Relaxed structures: YScAu2Ga2

Films of YScAu2Ga2 with (11-20) faces were cut to different thicknesses. Each has the bulk's composition, and bare surfaces. The in-plane lattice was held at the bulk's, and all atoms relaxed.

YScAu2Ga2 (P-3m1), relaxed in PBEsol:
{"group": "P-3m1", "cell": {"a": 4.415, "c": 6.772}, "sites": [["Au", "2d", "1/3", "2/3", 0.2775], ["Ga", "2d", "1/3", "2/3", 0.7183], ["Sc", "1b", 0, 0, 0.5], ["Y", "1a", 0, 0, 0]]}

YScAu2Ga2 (P-3m1), relaxed in r2SCAN+SOC:
{"group": "P-3m1", "cell": {"a": 4.419, "c": 6.904}, "sites": [["Au", "2d", "1/3", "2/3", 0.2789], ["Ga", "2d", "1/3", "2/3", 0.7147], ["Sc", "1b", 0, 0, 0.5], ["Y", "1a", 0, 0, 0]]}

The (11-20) surface of YScAu2Ga2 (P-3m1), 4.4 Å film, relaxed in r2SCAN:
12
Lattice="6.9007 0 0 0 7.6745 0 0 0 15.2076" pbc="T T F"
Ga 1.971 1.376 6.282
Ga 4.93 6.298 6.282
Au 4.915 1.295 6.477
Au 1.986 6.38 6.477
Sc 3.45 3.837 6.735
Y 0 3.837 6.876
Y 0 0 8.332
Sc 3.45 0 8.473
Au 1.986 2.543 8.73
Au 4.915 5.132 8.73
Ga 4.93 2.461 8.926
Ga 1.971 5.213 8.926

The (11-20) surface of YScAu2Ga2 (P-3m1), 4.4 Å film, relaxed in PBEsol:
12
Lattice="6.772 0 0 0 7.6474 0 0 0 15.2076" pbc="T T F"
Ga 1.934 1.354 6.277
Ga 4.838 6.294 6.277
Au 4.84 1.311 6.486
Au 1.932 6.336 6.486
Sc 3.386 3.824 6.723
Y 0 3.824 6.877
Y 0 0 8.331
Sc 3.386 0 8.484
Au 1.932 2.513 8.721
Au 4.84 5.135 8.721
Ga 4.838 2.47 8.931
Ga 1.934 5.177 8.931

The (11-20) surface of YScAu2Ga2 (P-3m1), 4.4 Å film, relaxed in r2SCAN+SOC:
12
Lattice="6.9043 0 0 0 7.6546 0 0 0 15.2076" pbc="T T F"
Ga 2.014 1.346 6.268
Ga 4.891 6.309 6.268
Au 4.912 1.304 6.507
Au 1.993 6.351 6.507
Sc 3.452 3.827 6.688
Y 0 3.827 6.897
Y 0 0 8.31
Sc 3.452 0 8.52
Au 1.993 2.524 8.701
Au 4.912 5.131 8.701
Ga 4.891 2.481 8.94
Ga 2.014 5.173 8.94

The (11-20) surface of YScAu2Ga2 (P-3m1), 6.6 Å film, relaxed in r2SCAN:
18
Lattice="6.9007 0 0 0 7.6745 0 0 0 17.4153" pbc="T T F"
Ga 2.012 1.322 6.258
Ga 4.888 6.353 6.258
Sc 3.45 3.837 6.447
Au 4.931 1.229 6.563
Au 1.97 6.445 6.563
Y 0 3.837 6.746
Y 0 0 8.708
Sc 3.45 0 8.708
Au 1.981 2.452 8.708
Ga 4.854 2.644 8.708
Ga 2.047 5.03 8.708
Au 4.92 5.223 8.708
Y 0 3.837 10.669
Au 4.931 1.229 10.852
Au 1.97 6.445 10.852
Sc 3.45 3.837 10.969
Ga 2.012 1.322 11.157
Ga 4.888 6.353 11.157

The (11-20) surface of YScAu2Ga2 (P-3m1), 6.6 Å film, relaxed in PBEsol:
18
Lattice="6.772 0 0 0 7.6474 0 0 0 17.4153" pbc="T T F"
Ga 1.965 1.314 6.263
Ga 4.807 6.333 6.263
Sc 3.386 3.824 6.469
Au 4.848 1.234 6.558
Au 1.924 6.413 6.558
Y 0 3.824 6.738
Y 0 0 8.708
Sc 3.386 0 8.708
Au 1.941 2.448 8.708
Ga 4.79 2.626 8.708
Ga 1.981 5.021 8.708
Au 4.831 5.199 8.708
Y 0 3.824 10.677
Au 4.848 1.234 10.857
Sc 3.386 3.824 10.946
Au 1.924 6.413 10.857
Ga 1.965 1.314 11.152
Ga 4.807 6.333 11.152

The (11-20) surface of YScAu2Ga2 (P-3m1), 6.6 Å film, relaxed in r2SCAN+SOC:
18
Lattice="6.9043 0 0 0 7.6546 0 0 0 17.4153" pbc="T T F"
Ga 2.022 1.308 6.266
Ga 4.882 6.347 6.266
Sc 3.452 3.827 6.446
Au 4.929 1.238 6.577
Au 1.975 6.417 6.577
Y 0 3.827 6.754
Y 0 0 8.708
Sc 3.452 0 8.708
Au 1.975 2.448 8.708
Ga 4.838 2.641 8.708
Ga 2.067 5.014 8.708
Au 4.93 5.207 8.708
Y 0 3.827 10.661
Au 4.929 1.238 10.838
Au 1.975 6.417 10.838
Sc 3.452 3.827 10.969
Ga 2.022 1.308 11.149
Ga 4.882 6.347 11.149

The (11-20) surface of YScAu2Ga2 (P-3m1), 8.8 Å film, relaxed in r2SCAN:
24
Lattice="6.9007 0 0 0 7.6745 0 0 0 19.6229" pbc="T T F"
Ga 1.959 1.393 6.253
Ga 4.942 6.282 6.253
Au 4.948 1.187 6.546
Sc 3.45 3.837 6.493
Au 1.953 6.487 6.546
Y 0 3.837 6.764
Sc 3.45 0 8.585
Y 0 0 8.656
Au 1.959 2.506 8.741
Ga 4.884 2.611 8.703
Ga 2.017 5.063 8.703
Au 4.942 5.168 8.741
Ga 2.017 1.226 10.92
Au 4.942 1.331 10.882
Au 1.959 6.344 10.882
Ga 4.884 6.448 10.92
Y 0 3.837 10.967
Sc 3.45 3.837 11.037
Y 0 0 12.859
Sc 3.45 0 13.13
Au 1.953 2.65 13.077
Au 4.948 5.025 13.077
Ga 4.942 2.445 13.37
Ga 1.959 5.23 13.37

The (11-20) surface of YScAu2Ga2 (P-3m1), 8.8 Å film, relaxed in PBEsol:
24
Lattice="6.772 0 0 0 7.6474 0 0 0 19.6229" pbc="T T F"
Ga 1.923 1.374 6.259
Ga 4.849 6.273 6.259
Au 4.862 1.202 6.549
Sc 3.386 3.824 6.515
Au 1.91 6.446 6.549
Y 0 3.824 6.757
Sc 3.386 0 8.605
Y 0 0 8.65
Au 1.915 2.498 8.734
Ga 4.817 2.6 8.712
Ga 1.955 5.047 8.712
Au 4.857 5.15 8.734
Ga 1.955 1.223 10.911
Au 4.857 1.326 10.889
Au 1.915 6.321 10.889
Ga 4.817 6.424 10.911
Y 0 3.824 10.973
Sc 3.386 3.824 11.018
Y 0 0 12.866
Sc 3.386 0 13.108
Au 1.91 2.622 13.074
Au 4.862 5.026 13.074
Ga 4.849 2.45 13.364
Ga 1.923 5.198 13.364

The (11-20) surface of YScAu2Ga2 (P-3m1), 8.8 Å film, relaxed in r2SCAN+SOC:
24
Lattice="6.9043 0 0 0 7.6546 0 0 0 19.6229" pbc="T T F"
Ga 1.98 1.371 6.255
Ga 4.925 6.284 6.255
Sc 3.452 3.827 6.5
Au 4.946 1.204 6.563
Au 1.958 6.451 6.563
Y 0 3.827 6.764
Y 0 0 8.641
Sc 3.452 0 8.593
Au 1.959 2.501 8.735
Ga 4.886 2.606 8.715
Ga 2.019 5.048 8.715
Au 4.946 5.154 8.735
Ga 2.019 1.221 10.907
Au 4.946 1.327 10.888
Au 1.959 6.328 10.888
Ga 4.886 6.434 10.907
Y 0 3.827 10.982
Sc 3.452 3.827 11.03
Y 0 0 12.859
Sc 3.452 0 13.123
Au 1.958 2.623 13.06
Au 4.946 5.031 13.06
Ga 4.925 2.456 13.367
Ga 1.98 5.198 13.367
